Crystal record: Y3SbAs2 (Immm)

Y3SbAs2 was modelled from YSb (Fm-3m) by replacing 66.7% of the Sb by As in an ordered pattern.

How was it computed?
Structure relaxed by PBE in the program VASP.

Computing times, on virtual CPUs of a shared server
Method | k-points | One run
PBE (VASP) | 9×9×9 | 1.9 min on 4 CPUs
r2SCAN (VASP) | 9×9×9 | 12 min on 2 CPUs
One run is the wall time to compute the 6-atom cell from scratch, at fixed geometry with those k-points, plus any analysis of its bands, orbitals and charges, which differs between methods.

The plasma energy is the unscreened one, from the bands' slopes on the Fermi surface, which was sampled on a fine grid of its own, and not on the k-mesh. It is not the plasmon's energy, which is shifted by transitions between bands. Among metals that have been measured, Drude fits to optical data mostly come within 10% of such values for simple and noble metals. They are up to about 40% lower for transition metals and their compounds, and lower still for strongly correlated ones. The mean over directions is a root mean square. The product ρλ of resistivity and mean free path follows from the Fermi surface alone, which was sampled on a fine grid of its own, and not on the k-mesh. It assumes one mean free path λ for all electrons, and gives neither ρ nor λ by itself. The smaller it is, the less resistivity a thin film's or wire's surfaces add. As a guide to real films it is rough: among metals that have been measured, fits to resistivity against thickness match it for some, and are larger for most, at times tenfold. The mean over directions is a harmonic one.

Where are the atoms?
The crystal is orthorhombic (Immm). Its primitive cell in extended XYZ format, in Å:
6
Lattice="0 2.9617 2.9617 5.976 0 0 2.988 2.9963 -5.9581" pbc="T T T"
Y 2.988 0.097 -0.097
Y 2.988 2.985 -2.985
Y 5.976 2.877 0.085
As 2.988 5.937 -2.975
As 2.988 2.995 -0.033
Sb 5.976 2.985 -2.985

What is known of its stability?
Its PBE energy of mixing from YSb and YAs in the Fm-3m structure is +27 meV/atom.

What does the calculation predict?
Property | PBE
Formation energy (eV/atom) | −1.405
Volume per atom (Å³) | 26.41
Drude plasma energy (mean over directions), in eV | 2.42
Resistivity times mean free path, ρλ (mean over directions), in 10⁻¹⁶ Ω m² | 57.7

It has no band gap in PBE, and the states at the Fermi level are mainly Y d and As p.